Computed properties of RbAgPbF6 (P312)

This crystal was modelled from CsNaPbF6 (P312) by replacing Na by Ag, then replacing Cs by Rb.

We optimised the atoms and lattice with plane-wave r2SCAN, keeping the symmetry. We then ran the hybrid DD-r2SCANH+SOC on the result. For comparison we relaxed it with the hybrid HSE06 and PBEsol.

Computing times, on virtual CPUs of a shared Intel Xeon server
Method | k-points | One run
r2SCAN | 5×5×4 | 1.9 min on 1 CPU
PBEsol | 5×5×4 | 1.9 min on 1 CPU
r2SCAN+SOC | 5×5×4 | 3.1 min on 1 CPU
HSE06 | 4×4×4 | 2.5 min on 2 CPUs
DD-r2SCANH+SOC | 3×3×2 | 8.7 min on 2 CPUs
One run is the wall time to compute the 9-atom cell from scratch, at fixed geometry with those k-points, plus any analysis of its bands, orbitals and charges, which differs between methods. One run of DD-r2SCANH+SOC leaves out the run for its permittivity. Semilocal runs correct the energies, forces and stresses of HSE06 for a coarse k-mesh, and a single run's time leaves them out.

DD-r2SCANH is a dielectric-dependent global hybrid on r2SCAN, whose share of exact exchange is 1/ε∞. By the cell's electronic permittivity in r2SCAN, 1/ε∞ is 46.1%. The HSE06 k-mesh is coarse, which can put its gap about 0.05 eV off.

data_RbAgPbF6
_symmetry_space_group_name_H-M 'P312'
_symmetry_Int_Tables_number 149
_cell_length_a 6.123
_cell_length_b 6.123
_cell_length_c 5.687
_cell_angle_alpha 90
_cell_angle_beta 90
_cell_angle_gamma 120
loop_
_atom_site_label
_atom_site_fract_x
_atom_site_fract_y
_atom_site_fract_z
F1 0.654 0.0456 0.2951
Ag1 0.3333 0.6667 0.5
Rb1 0 0 0
Pb1 0.6667 0.3333 0.5

Rb has 6 F at 2.82 Å; Ag has 6 F at 2.46 Å; Pb has 6 F at 2.08 Å.

At 0 K, r2SCAN finds a vibration that is very soft or unstable, though PBEsol finds no imaginary vibration at the zone centre.

Property | r2SCAN | HSE06 | PBEsol | DD-r2SCANH+SOC
Band gap (eV) | 1.58 | 3.39 | 1.00 | 6.18
Formation energy (eV/atom) | −2.156 | −2.060 | −1.944 | n/a
Volume per atom (Å³) | 20.52 | 21.24 | 20.55 | n/a
Bulk modulus (GPa) | n/a | 19 | 21 | n/a
Harmonic-mean electron mass (m_e) | 0.975 | 0.892 | 0.995 | n/a
Long-wavelength refractive index | 1.47 | n/a | n/a | n/a
Shear modulus (GPa) | n/a | 7 | 7 | n/a
Debye temperature from elasticity (K) | n/a | 152 | 147 | n/a

In r2SCAN the gap is nearly direct; the valence edge is mainly Ag d; the conduction edge is mainly F p and Pb s.